Computed properties of MgHg3ZnS5 (R3m)

MgHg3ZnS5 was modelled from CdHg3ZnS5 (R3m; itself made from HgS by substitution) by replacing Cd by Mg.

Method
The geometry is from r2SCAN (500 eV cutoff) under symmetry constraints. Values from the hybrid HSE06 and PBEsol follow a separate relaxation.

Computing times, on virtual CPUs of a shared AMD EPYC server
Method | k-points | One run
r2SCAN | 7×7×7 | 2.8 min on 1 CPU
PBEsol | 7×7×7 | 1.7 min on 1 CPU
HSE06 | 4×4×4 | 2 min on 2 CPUs
HSE12s+SOC | 4×4×4 | 3.8 min on 16 CPUs
One run is the wall time to compute the 10-atom cell from scratch, at fixed geometry with those k-points, plus any analysis of its bands, orbitals and charges, which differs between methods. Semilocal runs correct the energies, forces and stresses of HSE06 and HSE12s+SOC for a coarse k-mesh, and a single run's time leaves them out.

Spin-orbit coupling is left out of the properties listed below, though the crystal holds Hg. The formation energy's elemental references include the S8 molecule. The HSE06 k-mesh is coarse, which can put its gap about 0.05 eV off.

Structure
The crystal is trigonal, R3m (No. 160, hexagonal axes), with a = 4.064 Å, c = 50.347 Å. Its sites are S 3a (0, 0, 0.0481), 3a (0, 0, 0.4450), 3a (0, 0, 0.8482), 3a (0, 0, 0.2515), 3a (0, 0, 0.6552); Zn 3a (0, 0, 0.0017); Mg 3a (0, 0, 0.3966); Hg 3a (0, 0, 0.7980), 3a (0, 0, 0.2011), 3a (0, 0, 0.6046).

Stability
At 0 K, r2SCAN finds no imaginary vibration at the zone centre.

Properties
Band gap (eV): r2SCAN gives 0.50, HSE06 gives 1.08, PBEsol gives 0.13
Formation energy (eV/atom): r2SCAN gives −0.642, HSE06 gives −0.637, PBEsol gives −0.545
Volume per atom (Å³): r2SCAN gives 24.01, HSE06 gives 24.08, PBEsol gives 23.52
Harmonic-mean electron mass (m_e): r2SCAN gives 0.092, HSE06 gives 0.129
Harmonic-mean hole mass (m_e): r2SCAN gives 0.24, HSE06 gives 0.32
Highest TO phonon at Γ (cm⁻¹): r2SCAN gives 373, PBEsol gives 365

In r2SCAN the gap is direct; the valence edge is mainly S p; the conduction edge is mainly Hg s and S s.